Relaxed structures: InAlGa2O6

One point defect at a time was put into InAlGa2O6: O vacancy (site 2 of 6); Ga vacancy (site 2 of 2). The perfect cell has 30 atoms. Its lattice was held, and the atoms relaxed.

InAlGa2O6 (Cm), relaxed in PBEsol:
{"group": "Cm", "cell": {"a": 11.445, "b": 3.061, "c": 6.375, "beta": 105.98}, "sites": [["Al", "2a", 0.1563, 0.5, 0.3223], ["Ga", "2a", 0.3451, 0, 0.6455], ["Ga", "2a", 0.3921, 0.5, 0.1804], ["In", "2a", 0.1308, 0, 0.8281], ["O", "2a", 0.0058, 0.5, 0.7794], ["O", "2a", 0.1687, 0, 0.5282], ["O", "2a", 0.1785, 0, 0.159], ["O", "2a", 0.3018, 0.5, 0.8802], ["O", "2a", 0.3338, 0.5, 0.4407], ["O", "2a", 0.4871, 0, 0.2363]]}

A neutral O vacancy (site 2 of 6) in InAlGa2O6 (Cm), 30-atom cell, relaxed in PBEsol:
29
Lattice="1.4963 3.0606 -6.1966 -5.7175 4.5909 0.2406 5.7175 4.5909 -0.2406" pbc="T T T"
O 3.333 6.13 -5.371
O 3.349 9.188 -5.388
Ga 5.719 7.649 -5.253
O -2.369 7.638 -5.059
Ga 0.001 6.125 -4.993
Ga -0.01 9.178 -4.966
O 1.047 7.653 -4.779
O 1.02 10.707 -4.751
O 1.021 4.592 -4.721
Al 2.836 4.6 -4.277
Al 2.848 7.656 -4.268
Al -2.89 6.108 -4.03
O 4.683 7.66 -3.595
O -1.089 9.189 -3.365
O -1.037 6.106 -3.348
O 2.601 3.046 -2.962
O 2.608 6.137 -2.979
O -3.07 4.588 -2.791
Ga 4.387 6.092 -2.206
Ga -1.24 4.591 -2.039
Ga -1.345 7.675 -1.951
O 0.419 7.666 -1.453
O 0.418 1.52 -1.414
In 1.376 3.278 -1.215
In 1.38 5.914 -1.222
In -3.939 4.591 -0.899
O 3.776 4.593 -0.916
O -1.888 3.135 -0.69
O -1.895 6.042 -0.678

A neutral Ga vacancy (site 2 of 2) in InAlGa2O6 (Cm), 30-atom cell, spin-polarized, relaxed in PBEsol:
29
Lattice="1.4963 3.0606 -6.1966 -5.7175 4.5909 0.2406 5.7175 4.5909 -0.2406" pbc="T T T"
O 3.245 6.121 -5.262
O 3.402 9.182 -5.27
Ga 5.719 7.638 -5.249
O -2.447 7.654 -5.059
Ga 0.025 6.164 -5.04
O 1.131 7.618 -4.884
O 1.11 10.758 -4.899
O 0.995 4.598 -4.73
Al 2.818 4.583 -4.248
Al 2.832 7.667 -4.242
Al -2.884 6.1 -4.037
O 4.68 7.631 -3.599
O -1.025 6.15 -3.414
O -1.185 9.145 -3.198
O 2.525 2.993 -3.05
O 2.595 6.179 -2.968
O -3.114 4.575 -2.806
Ga 4.479 6.098 -2.361
Ga -1.252 4.62 -2.09
Ga -1.261 7.621 -2.091
O 0.384 1.533 -1.308
O 0.401 4.577 -1.341
O 0.367 7.656 -1.234
In 1.776 3.05 -1.104
In 1.753 6.115 -1.083
O -2.1 6.143 -0.981
In -3.955 4.598 -0.902
O 3.533 4.562 -0.82
O -2.098 3.123 -0.651
